Relaxed structures: HfTa3C4

One point defect at a time was put into HfTa3C4: C vacancy (next to 2 Hf and 4 Ta); Hf-on-Ta antisite. The perfect cell has 32 atoms. Its lattice was held, and the atoms relaxed.

A neutral C vacancy (next to 2 Hf and 4 Ta) in HfTa3C4 (Pm-3m), 32-atom cell, relaxed in r2SCAN (VASP):
{"group": "I4/mmm", "cell": {"a": 9.005, "c": 9.005}, "sites": [["C", "2a", 0, 0, 0], ["C", "4c", 0, 0.5, 0], ["C", "8h", 0.2488, 0.2488, 0.5], ["C", "16n", 0, 0.2489, 0.252], ["Hf", "4d", 0, 0.5, 0.25], ["Hf", "4e", 0, 0, 0.2457], ["Ta", "8f", 0.25, 0.25, 0.25], ["Ta", "8i", 0, 0.25, 0], ["Ta", "8j", 0, 0.264, 0.5]]}

A neutral C vacancy (next to 2 Hf and 4 Ta) in HfTa3C4 (Pm-3m), 32-atom cell, relaxed in PBE (Quantum ESPRESSO):
{"group": "I4/mmm", "cell": {"a": 9.024, "c": 9.024}, "sites": [["C", "2a", 0, 0, 0], ["C", "4c", 0, 0.5, 0], ["C", "8h", 0.2488, 0.2488, 0.5], ["C", "16n", 0, 0.2489, 0.252], ["Hf", "4d", 0, 0.5, 0.25], ["Hf", "4e", 0, 0, 0.2461], ["Ta", "8f", 0.25, 0.25, 0.25], ["Ta", "8i", 0, 0.25, 0], ["Ta", "8j", 0, 0.2638, 0.5]]}

A neutral Hf-on-Ta antisite in HfTa3C4 (Pm-3m), 32-atom cell, relaxed in r2SCAN (VASP):
{"group": "I4/mmm", "cell": {"a": 9.005, "c": 9.005}, "sites": [["C", "4d", 0, 0.5, 0.25], ["C", "4e", 0, 0, 0.2472], ["C", "8f", 0.25, 0.25, 0.25], ["C", "8i", 0, 0.2497, 0], ["C", "8j", 0, 0.2525, 0.5], ["Hf", "2b", 0, 0, 0.5], ["Hf", "8h", 0.2493, 0.2493, 0], ["Ta", "2a", 0, 0, 0], ["Ta", "4c", 0, 0.5, 0], ["Ta", "16n", 0, 0.252, 0.2498]]}

A neutral Hf-on-Ta antisite in HfTa3C4 (Pm-3m), 32-atom cell, relaxed in PBE (Quantum ESPRESSO):
{"group": "I4/mmm", "cell": {"a": 9.024, "c": 9.024}, "sites": [["C", "4d", 0, 0.5, 0.25], ["C", "4e", 0, 0, 0.247], ["C", "8f", 0.25, 0.25, 0.25], ["C", "8i", 0, 0.2498, 0], ["C", "8j", 0, 0.2529, 0.5], ["Hf", "2b", 0, 0, 0.5], ["Hf", "8h", 0.2493, 0.2493, 0], ["Ta", "2a", 0, 0, 0], ["Ta", "4c", 0, 0.5, 0], ["Ta", "16n", 0, 0.2515, 0.2497]]}
